Crystal record: RuCuZn (P4/nmm)

RuCuZn was derived from FeCuAl (P4/nmm) by replacing Fe by Ru, then replacing Al by Zn.

Structure relaxed by r2SCAN in our DFT code. Relaxed separately: the hybrid HSE06 (our DFT code), PBEsol (our DFT code) and the machine-learned potential PET-MAD-S 1.6.

Computing times, on virtual CPUs of a shared AMD EPYC server
Method | k-points | One run
r2SCAN (our DFT code) | 13×13×4 | 58 s on 1 CPU
PBEsol (our DFT code) | 13×13×4 | 34 s on 1 CPU
LAK (VASP) | 13×13×4 | not given
MS-B86bl (VASP) | 13×13×4 | not given
HSE06 (our DFT code) | 11×11×3 | 1.9 min on 4 CPUs
PET-MAD-S 1.6 | n/a | under 1 s on 1 CPU
One run is the wall time to compute the 6-atom cell from scratch, at fixed geometry with those k-points, plus any analysis of its bands, orbitals and charges, which differs between methods.

The cell's proportions changed by 25% as it relaxed. r2SCAN: This metal's phonons change too much with the k-mesh or smearing to give. HSE06 tends to make a metal's bands too wide and its moments too large, so a GGA is often nearer to measurement. The density of states is a broadened average over interpolated bands, and can be 20% or more from the value at the Fermi level itself.

The crystal is tetragonal (P4/nmm). Its primitive cell in POSCAR format:
RuCuZn
1.0
-2.748 0 0
0 -2.748 0
0 0 10.2252
Zn Ru Cu
2 2 2
Direct
0.5 0 0.7385
0 0.5 0.2616
0.5 0 0.081
0 0.5 0.919
0.5 0 0.4236
0 0.5 0.5764

At 0 K, r2SCAN finds no imaginary vibration at the zone centre.

Property | r2SCAN | HSE06 | PBEsol | PET-MAD-S 1.6
Formation energy (eV/atom) | −0.067 | −0.086 | −0.055 | −0.045
Volume per atom (Å³) | 12.87 | 13.11 | 12.72 | 12.84
Bulk modulus (GPa) | n/a | n/a | 178 | 154
Density of states at E_F (states/eV per atom) | 0.47 | 0.37 | 0.47 | n/a
Shear modulus (GPa) | n/a | n/a | 81 | 66
Debye temperature from elasticity (K) | n/a | n/a | 406 | 367

It has no band gap in r2SCAN, and the states at the Fermi level are mainly Ru d. It has none in HSE06 either.